Crystal record: YMnNi2Pb2 (Amm2)

The starting structure is that of YNi3Sn2 (P-62m), with the Ni on one of its sites replaced by Mn, and Sn replaced by Pb.

VASP relaxed the atoms and the lattice in PBE, with PBE PAW potentials (Mn_pv, Ni_pv, Y_sv, Pb_d), a 520 eV cutoff, Gaussian smearing of 0.1 eV and 3×3×7 k-points along the computed cell's own vectors. The spins are collinear and spin–orbit coupling is left out, so no moment has an orbital part. An atom's moment is the part within a sphere round it, so the atoms' moments needn't add up to the cell's. In a test, such moments on V to Ni lay typically 0.2 to 0.4 μB from measured ordered moments. In a test, a search of spin orders like the one below ended with antiparallel spins for three in four known antiferromagnets, and with parallel ones for seven in eight ferromagnets.

Computing times, on virtual CPUs of a shared server
Method | k-points | Work | Runs | Total CPU time
PBE (VASP) | 3×3×7 | 1 cell of 18 atoms, relaxed | 13 | 11 h
A total includes any relaxation, mostly from another method's geometry, and further runs for band edges, spin states, other properties or references, whose cells and meshes can differ.

The relaxed crystal lies within 0.1 Å of the higher symmetry P-62m. In a test of crystals so near a higher symmetry, about one in twenty had stopped over 1 meV per atom short of its minimum. The PBE formation energy is against the pure elements, each relaxed by the same method, and has no fitted corrections. In a test on known compounds, such values lay typically 0.05 eV per atom from measured enthalpies, and over 0.18 in one case of ten. It doesn't show whether the crystal is stable against other compounds.

Net spin moment of the 18-atom cell: PBE gives 3.92 μB
Formation energy: PBE gives −0.055 eV/atom
Volume: PBE gives 19.51 Å³ per atom

In PBE the state given has antiparallel spins that don't cancel, and no gap or one of under 0.1 eV. Its spins started with sizes of 4 μB on Mn. The crystal was first relaxed from a start with parallel spins, and one other pattern of signs was then tried at that geometry. That lay 31 meV per atom of Mn below the first state, so it was relaxed in its turn and is the one given. The first had parallel spins, with a net moment of 11.56 μB for this cell. An order that wasn't tried may lie lower. The relaxation kept the symmetry of the atoms and their starting spins. Any distortions of under 0.02 Å were then averaged out. The crystal started in the space group P-62m and ended in Amm2. That change may belong to this one state at 0 K, and need not be seen in a sample.

The crystal is orthorhombic (Amm2). Its 18-atom cell in POSCAR format:
YMnNi2Pb2
1.0
9.7277 0.0108 0
-4.8545 8.4298 0
0 0 4.2806
Mn Ni Y Pb
3 6 3 6
Direct
0.692 0.9998 0.5
0.9998 0.692 0.5
0.309 0.309 0.5
0.1989 0.3659 0
0.6369 0.8335 0
0.1627 0.8027 0
0.8335 0.6369 0
0.8027 0.1627 0
0.3659 0.1989 0
0.3318 0.6679 0.5
0.6679 0.3318 0.5
0.0006 0.0006 0
0.2455 0.0015 0.5
0.0015 0.2455 0.5
0.7555 0.7555 0.5
0.4894 0.9973 0
0.9973 0.4894 0
0.5093 0.5093 0

Spin moments in μB, in the same order of atoms:
PBE: 3.45 3.45 −3.43 −0.34 0.30 0.30 0.30 0.30 −0.34 −0.02 −0.02 −0.04 0.01 0.01 −0.06 −0.01 −0.01 0.02